Computed properties of Ti6PdPb (Pm-3)

This crystal was modelled from Ti6PdIn (Pm-3) by replacing In by Pb.

How was it computed?
Structure relaxed by r2SCAN in the program VASP. Relaxed separately: PBEsol (VASP).

Computing times, on virtual CPUs of a shared Intel Xeon server
Method | k-points | One run
r2SCAN (VASP) | 8×8×8 | 2.8 min on 2 CPUs
PBEsol (VASP) | 8×8×8 | 1.9 min on 1 CPU
LAK (VASP) | 8×8×8 | 6.1 min on 1 CPU
mBEEF (VASP) | 8×8×8 | 2.2 min on 4 CPUs
HSE06 (VASP) | 6×6×6 | 12 min on 16 CPUs
One run is the wall time to compute the 8-atom cell from scratch, at fixed geometry with those k-points, plus any analysis of its bands, orbitals and charges, which differs between methods. HSE06 (VASP) takes its exact exchange from every second k-point along each axis.

The thermal expansion is from quasi-harmonic theory to first order, for the perfect crystal. Against 74 measured crystals, r2SCAN's mean coefficient was typically 10% off, and one time in ten 30% or more. PBEsol's was no worse, at 9% and 21%. The phonons were computed in supercells, with k-meshes of their own and a smearing of 0.3 eV. The learned potential's expansion is only a rough guide: typically 10% off PBEsol's, and at times a third or more. A metal's electrons add a small part, which the learned potential leaves out. The heat capacity is that of harmonic phonons and any free electrons at the static lattice, with the work of expansion. Against 65 measured crystals, the heat capacity in r2SCAN or PBEsol was typically 1.5% off, and one time in ten 5% or more.

Where are the atoms?
The crystal is cubic (Pm-3). Its primitive cell in fractional coordinates:
a, b, c = 5.159, 5.159, 5.159 Å; α, β, γ = 90°, 90°, 90°
Ti 0.2398 0 0.5
Ti 0.7602 0 0.5
Ti 0.5 0.2398 0
Ti 0.5 0.7602 0
Ti 0 0.5 0.2398
Ti 0 0.5 0.7602
Pd 0 0 0
Pb 0.5 0.5 0.5

What does the calculation predict?
Property | r2SCAN | PBEsol
Formation energy (eV/atom) | −0.238 | −0.244
Volume per atom (Å³) | 17.17 | 16.61
Mean linear thermal expansion coefficient at 300 K (10⁻⁶/K) | 10.20 | 10.41
Heat capacity at constant pressure at 300 K (J/(K·mol of atoms)) | 24.4 | 24.5

It has no band gap in r2SCAN, and the states at the Fermi level are mainly Ti d. It has none in HSE06 either.

What is known of its stability?
At 0 K, r2SCAN finds no imaginary vibration at the zone centre.